Relaxed structures: TaMoS3Se

Biaxial strain was applied to TaMoS3Se in the (0001) plane. Positive strain is tensile. The atoms and the rest of the lattice relaxed, so that the only stress is the imposed one.

TaMoS3Se (P3m1), -2% biaxial strain in the (0001) plane, relaxed in PBE+D3(BJ) (VASP):
{"group": "P3m1", "cell": {"a": 3.191, "c": 12.264}, "sites": [["Mo", "1b", "1/3", "2/3", 0.7466], ["S", "1b", "1/3", "2/3", 0.388], ["S", "1c", "2/3", "1/3", 0.6203], ["S", "1c", "2/3", "1/3", 0.8731], ["Se", "1b", "1/3", "2/3", 0.1132], ["Ta", "1c", "2/3", "1/3", 0.2588]]}

TaMoS3Se (P3m1), -1% biaxial strain in the (0001) plane, relaxed in PBE+D3(BJ) (VASP):
{"group": "P3m1", "cell": {"a": 3.224, "c": 12.228}, "sites": [["Mo", "1b", "1/3", "2/3", 0.7468], ["S", "1b", "1/3", "2/3", 0.3871], ["S", "1c", "2/3", "1/3", 0.621], ["S", "1c", "2/3", "1/3", 0.8728], ["Se", "1b", "1/3", "2/3", 0.1136], ["Ta", "1c", "2/3", "1/3", 0.2587]]}

TaMoS3Se (P3m1), +1% biaxial strain in the (0001) plane, relaxed in PBE+D3(BJ) (VASP):
{"group": "P3m1", "cell": {"a": 3.289, "c": 12.157}, "sites": [["Mo", "1b", "1/3", "2/3", 0.7471], ["S", "1b", "1/3", "2/3", 0.3856], ["S", "1c", "2/3", "1/3", 0.6222], ["S", "1c", "2/3", "1/3", 0.8721], ["Se", "1b", "1/3", "2/3", 0.1145], ["Ta", "1c", "2/3", "1/3", 0.2585]]}

TaMoS3Se (P3m1), +2% biaxial strain in the (0001) plane, relaxed in PBE+D3(BJ) (VASP):
{"group": "P3m1", "cell": {"a": 3.322, "c": 12.124}, "sites": [["Mo", "1b", "1/3", "2/3", 0.7473], ["S", "1b", "1/3", "2/3", 0.3849], ["S", "1c", "2/3", "1/3", 0.6227], ["S", "1c", "2/3", "1/3", 0.8718], ["Se", "1b", "1/3", "2/3", 0.1149], ["Ta", "1c", "2/3", "1/3", 0.2584]]}

TaMoS3Se (P3m1), +2% biaxial strain in the (0001) plane, other dimensions held, relaxed in PBE+D3(BJ) (VASP):
{"group": "P3m1", "cell": {"a": 3.322, "c": 12.192}, "sites": [["Mo", "1b", "1/3", "2/3", 0.7473], ["S", "1b", "1/3", "2/3", 0.3842], ["S", "1c", "2/3", "1/3", 0.6233], ["S", "1c", "2/3", "1/3", 0.8712], ["Se", "1b", "1/3", "2/3", 0.1156], ["Ta", "1c", "2/3", "1/3", 0.2584]]}
